Relaxed structures: Zr5Si3N

One point defect at a time was put into Zr5Si3N: N vacancy; Zr vacancy (17-fold site). The perfect cell has 54 atoms. Its lattice was held, and the atoms relaxed.

Zr5Si3N (P-31m), relaxed in r2SCAN:
{"group": "P-31m", "cell": {"a": 7.927, "c": 5.605}, "sites": [["N", "1a", 0, 0, 0], ["N", "1b", 0, 0, 0.5], ["Si", "6k", 0, 0.4054, 0.7503], ["Zr", "2c", "1/3", "2/3", 0], ["Zr", "2d", "1/3", "2/3", 0.5], ["Zr", "6k", 0, 0.2334, 0.2499]]}

Zr5Si3N (P-31m), relaxed in PBEsol:
{"group": "P-31m", "cell": {"a": 7.87, "c": 5.548}, "sites": [["N", "1a", 0, 0, 0], ["N", "1b", 0, 0, 0.5], ["Si", "6k", 0, 0.4056, 0.7503], ["Zr", "2c", "1/3", "2/3", 0], ["Zr", "2d", "1/3", "2/3", 0.5], ["Zr", "6k", 0, 0.2331, 0.2499]]}

A neutral N vacancy in Zr5Si3N (P-31m), 54-atom cell, relaxed in r2SCAN:
{"group": "R-3m", "cell": {"a": 13.731, "c": 16.814}, "sites": [["N", "3b", 0, 0, 0.5], ["N", "6c", 0, 0, 0.1615], ["N", "6c", 0, 0, 0.332], ["Si", "18h", 0.0634, 0.5317, 0.0845], ["Si", "18h", 0.0646, 0.5323, 0.4163], ["Si", "18h", 0.0664, 0.5332, 0.7479], ["Zr", "18f", 0, 0.3355, 0], ["Zr", "18g", 0, 0.3337, 0.5], ["Zr", "18h", 0.0779, 0.1557, 0.5837], ["Zr", "18h", 0.078, 0.156, 0.2495], ["Zr", "18h", 0.0802, 0.1603, 0.9138]]}

A neutral N vacancy in Zr5Si3N (P-31m), 54-atom cell, relaxed in PBEsol:
{"group": "R-3m", "cell": {"a": 13.631, "c": 16.644}, "sites": [["N", "3b", 0, 0, 0.5], ["N", "6c", 0, 0, 0.1616], ["N", "6c", 0, 0, 0.332], ["Si", "18h", 0.0631, 0.5316, 0.0843], ["Si", "18h", 0.0644, 0.5322, 0.4163], ["Si", "18h", 0.0662, 0.5331, 0.748], ["Zr", "18f", 0, 0.3353, 0], ["Zr", "18g", 0, 0.3337, 0.5], ["Zr", "18h", 0.0777, 0.1554, 0.5838], ["Zr", "18h", 0.0778, 0.1556, 0.2492], ["Zr", "18h", 0.0801, 0.1602, 0.9141]]}
